Computed properties of GdScSb4 (Amm2)

GdScSb4 was derived from YbScSb4 (Amm2; itself made from YbSb2 by substitution) by replacing Yb by Gd.

Method
VASP relaxed the cell in PBE, with PBE PAW potentials (Sc_sv, Sb, Gd), a 500 eV cutoff, Gaussian smearing of 0.1 eV. A copy was also relaxed with the machine-learned potential PET-OMat-S.

Computing times, on virtual CPUs of a shared server
Method | k-points | One run
PBE (VASP) | 8×9×9 | 10 min on 16 CPUs
PET-OMat-S | n/a | under 1 s on 1 CPU
One run is the wall time to compute the 6-atom cell from scratch, at fixed geometry with those k-points, plus any analysis of its bands, orbitals and charges, which differs between methods.

A machine-learned potential finds that this structure, once disturbed, distorts and gains at least 7 meV per atom. The density of states is a broadened average over interpolated bands, and can be 20% or more from the value at the Fermi level itself. PBE: The 4f electrons are frozen in the core as in Yb3+, so there are no 4f levels or moments; without U the 4f levels lie too near the Fermi level. The spins were started parallel, and another order may lie lower.

Properties
Method | Formation energy (eV/atom) | Spin moment per atom (μB) | Volume per atom (Å³) | Density of states at E_F (states/eV per atom)
PBE | −0.610 | 1.15 | 26.26 | 0.62
PET-OMat-S | −0.605 | n/a | 26.22 | n/a

It has no band gap in PBE, and the states at the Fermi level are mainly Sb p, Gd f and Sc d.

Stability
At 0 K, PET-OMat-S finds a vibration that is very soft or unstable.

Structure
The crystal is orthorhombic, Amm2 (No. 38), with a = 4.378 Å, b = 4.377 Å, c = 16.439 Å. Its sites are Sc 2a (0, 0, 0.1071); Sb 2b (1/2, 0, 0.5714), 2a (0, 0, 0.4341), 2b (1/2, 0, 0.2463), 2a (0, 0, 0.7446); Gd 2b (1/2, 0, 0.8966).